Relaxed structures: RbBaHgBi

Films of RbBaHgBi with (110) faces were cut to different thicknesses. Each has the bulk's composition, and bare surfaces. The in-plane lattice was held at the bulk's, and all atoms relaxed.

The (110) surface of RbBaHgBi (F-43m), 5.9 Å film, relaxed in HSE06 (VASP):
8
Lattice="8.5866 0 0 0 6.0716 0 0 0 15.9723" pbc="T T F"
Rb 4.098 3.036 5.69
Hg 6.967 0 6.405
Bi 1.684 0 6.699
Ba 0.13 3.036 7.169
Ba 4.423 0 8.804
Bi 5.978 3.036 9.273
Hg 2.674 3.036 9.568
Rb 8.392 0 10.283

The (110) surface of RbBaHgBi (F-43m), 5.9 Å film, relaxed in PBEsol (Quantum ESPRESSO):
8
Lattice="8.407 0 0 0 5.9446 0 0 0 15.9723" pbc="T T F"
Rb 4.092 2.972 5.783
Bi 1.707 0 6.717
Hg 6.753 0 6.743
Ba 0.059 2.972 6.975
Ba 4.262 0 8.998
Hg 2.549 2.972 9.229
Bi 5.911 2.972 9.255
Rb 8.295 0 10.189

The (110) surface of RbBaHgBi (F-43m), 5.9 Å film, relaxed in r2SCAN (VASP):
8
Lattice="8.55 0 0 0 6.0458 0 0 0 15.9723" pbc="T T F"
Rb 4.134 3.023 5.737
Hg 6.878 0 6.573
Bi 1.721 0 6.697
Ba 0.092 3.023 7.042
Ba 4.367 0 8.93
Bi 5.996 3.023 9.275
Hg 2.603 3.023 9.399
Rb 8.409 0 10.235

The (110) surface of RbBaHgBi (F-43m), 8.9 Å film, relaxed in HSE06 (VASP):
12
Lattice="8.5866 0 0 0 6.0716 0 0 0 18.9446" pbc="T T F"
Rb 4.213 3.036 5.933
Bi 1.983 0 6.53
Hg 6.6 0 6.468
Ba 0.19 3.036 6.803
Ba 4.163 0 9.472
Rb 8.446 0 9.472
Hg 2.449 3.036 9.472
Bi 6.194 3.036 9.472
Ba 0.19 3.036 12.142
Bi 1.983 0 12.415
Hg 6.6 0 12.477
Rb 4.213 3.036 13.012

The (110) surface of RbBaHgBi (F-43m), 8.9 Å film, relaxed in PBEsol (Quantum ESPRESSO):
12
Lattice="8.407 0 0 0 5.9446 0 0 0 18.9446" pbc="T T F"
Rb 4.173 2.972 5.983
Bi 1.986 0 6.554
Hg 6.393 0 6.712
Ba 0.143 2.972 6.832
Ba 4.079 0 9.472
Rb 8.344 0 9.472
Hg 2.368 2.972 9.472
Bi 6.058 2.972 9.472
Ba 0.143 2.972 12.113
Hg 6.393 0 12.232
Bi 1.986 0 12.391
Rb 4.173 2.972 12.962

The (110) surface of RbBaHgBi (F-43m), 8.9 Å film, relaxed in r2SCAN (VASP):
12
Lattice="8.55 0 0 0 6.0458 0 0 0 18.9446" pbc="T T F"
Rb 4.238 3.023 5.943
Bi 2.01 0 6.523
Hg 6.504 0 6.597
Ba 0.175 3.023 6.785
Ba 4.143 0 9.472
Rb 8.447 0 9.472
Hg 2.401 3.023 9.472
Bi 6.181 3.023 9.472
Ba 0.175 3.023 12.159
Hg 6.504 0 12.348
Bi 2.01 0 12.422
Rb 4.238 3.023 13.002

The (110) surface of RbBaHgBi (F-43m), 11.9 Å film, relaxed in HSE06 (VASP):
16
Lattice="8.5866 0 0 0 6.0716 0 0 0 21.9169" pbc="T T F"
Rb 4.226 3.036 5.827
Hg 6.642 0 6.5
Bi 1.98 0 6.613
Ba 0.116 3.036 6.595
Bi 6.257 3.036 9.136
Hg 2.362 3.036 9.167
Ba 4.243 0 9.394
Rb 8.519 0 9.653
Rb 4.226 3.036 12.264
Ba 8.536 3.036 12.523
Hg 6.655 0 12.75
Bi 1.964 0 12.781
Ba 4.41 0 15.322
Bi 6.274 3.036 15.304
Hg 2.349 3.036 15.417
Rb 8.519 0 16.09

The (110) surface of RbBaHgBi (F-43m), 11.9 Å film, relaxed in PBEsol (Quantum ESPRESSO):
16
Lattice="8.407 0 0 0 5.9446 0 0 0 21.9169" pbc="T T F"
Rb 4.192 2.972 5.88
Bi 2.017 0 6.723
Ba 0.088 2.972 6.663
Hg 6.393 0 6.764
Hg 2.377 2.972 9.105
Bi 6.097 2.972 9.168
Ba 4.123 0 9.557
Rb 8.341 0 9.672
Rb 4.138 2.972 12.245
Ba 8.326 2.972 12.359
Bi 1.894 0 12.749
Hg 6.58 0 12.812
Hg 2.19 2.972 15.153
Bi 6.22 2.972 15.194
Ba 4.292 0 15.254
Rb 8.395 0 16.037

The (110) surface of RbBaHgBi (F-43m), 11.9 Å film, relaxed in r2SCAN (VASP):
16
Lattice="8.55 0 0 0 6.0458 0 0 0 21.9169" pbc="T T F"
Rb 4.245 3.023 5.866
Bi 1.991 0 6.624
Hg 6.586 0 6.607
Ba 0.106 3.023 6.591
Hg 2.326 3.023 9.183
Bi 6.249 3.023 9.165
Ba 4.21 0 9.429
Rb 8.487 0 9.662
Rb 4.212 3.023 12.255
Ba 8.486 3.023 12.488
Hg 6.601 0 12.734
Bi 1.974 0 12.752
Ba 4.381 0 15.326
Hg 2.311 3.023 15.31
Bi 6.266 3.023 15.293
Rb 8.52 0 16.051
